Relaxed structures: Hf2S

Biaxial strain was applied to Hf2S in the (0001) plane. Positive strain is tensile. The atoms and the rest of the lattice relaxed, so that the only stress is the imposed one.

Hf2S (P63/mmc), -0.8% biaxial strain in the (0001) plane, relaxed in PBE (Quantum ESPRESSO):
{"group": "P6_3/mmc", "cell": {"a": 3.359, "c": 11.878}, "sites": [["Hf", "4f", "1/3", "2/3", 0.1004], ["S", "2b", 0, 0, 0.25]]}

Hf2S (P63/mmc), -1.6% biaxial strain in the (0001) plane, relaxed in PBE (Quantum ESPRESSO):
{"group": "P6_3/mmc", "cell": {"a": 3.332, "c": 11.945}, "sites": [["Hf", "4f", "1/3", "2/3", 0.1001], ["S", "2b", 0, 0, 0.25]]}

Hf2S (P63/mmc), -2.4% biaxial strain in the (0001) plane, relaxed in PBE (Quantum ESPRESSO):
{"group": "P6_3/mmc", "cell": {"a": 3.305, "c": 12.013}, "sites": [["Hf", "4f", "1/3", "2/3", 0.0999], ["S", "2b", 0, 0, 0.25]]}

Hf2S (P63/mmc), -2.4% biaxial strain in the (0001) plane, other dimensions held, relaxed in PBE (Quantum ESPRESSO):
{"group": "P6_3/mmc", "cell": {"a": 3.305, "c": 11.813}, "sites": [["Hf", "4f", "1/3", "2/3", 0.1002], ["S", "2b", 0, 0, 0.25]]}
